Orthorhombic Ti4N from first principles

The starting structure is a calculated one from the Alexandria database (agm005544813).

Method
r2SCAN: meta-GGA DFT (our DFT code), gave the structure
HSE06: hybrid DFT (our DFT code), at the r2SCAN geometry
PBEsol: plane-wave DFT (our DFT code), relaxed for itself
RPA@r2SCAN: random-phase approximation (VASP), at the r2SCAN geometry

Computing times, on virtual CPUs of a shared AMD EPYC server
Method | k-points | One run
r2SCAN (our DFT code) | 8×8×13 | 40 s on 1 CPU
r2SCAN (VASP) | 8×8×13 | not given
PBEsol (our DFT code) | 8×8×13 | 25 s on 1 CPU
r2SCAN-L (VASP) | 8×8×13 | not given
r2SCAN+rVV10+SOC (our DFT code) | 8×8×13 | 52 s on 2 CPUs
N12-SX (VASP) | 6×6×10 | not given
HSE06 (our DFT code) | 7×7×11 | 38 s on 4 CPUs
RPA@r2SCAN (VASP) | n/a | not given
One run is the wall time to compute the 5-atom cell from scratch, at fixed geometry with those k-points, plus any analysis of its bands, orbitals and charges, which differs between methods. N12-SX (VASP) takes its exact exchange from every second k-point along each axis. The RPA's time for a cell covers about twenty starts of its program, on the primitive cell and several k-meshes, which count as one run.

The RPA's numerical error is about 5 meV per atom in a crystal with a clear gap and 15 in one without, or at times three times that, so it doesn't resolve smaller differences. HSE06 tends to make a metal's bands too wide and its moments too large, so a GGA is often nearer to measurement. The density of states is a broadened average over interpolated bands, and can be 20% or more from the value at the Fermi level itself.

Properties
Method | Formation energy (eV/atom) | Volume per atom (Å³) | Density of states within 0.4 eV of E_F (states/eV per atom)
r2SCAN | −0.856 | 14.58 | 0.75
HSE06 | n/a | n/a | 0.41
PBEsol | −0.837 | 14.22 | 0.90
RPA@r2SCAN | −0.767 | n/a | n/a

It has no band gap in r2SCAN, and the states at the Fermi level are mainly Ti d. It has none in N12-SX or HSE06 either.

Stability
At 0 K, PBEsol finds it unstable against strain.

Structure
data_Ti4N
_symmetry_space_group_name_H-M 'Cmmm'
_symmetry_Int_Tables_number 65
_cell_length_a 6.927
_cell_length_b 6.976
_cell_length_c 3.017
_cell_angle_alpha 90
_cell_angle_beta 90
_cell_angle_gamma 90
loop_
_atom_site_label
_atom_site_fract_x
_atom_site_fract_y
_atom_site_fract_z
N1 0 0.5 0.5
Ti1 0 0.2965 0
Ti2 0.2029 0 0.5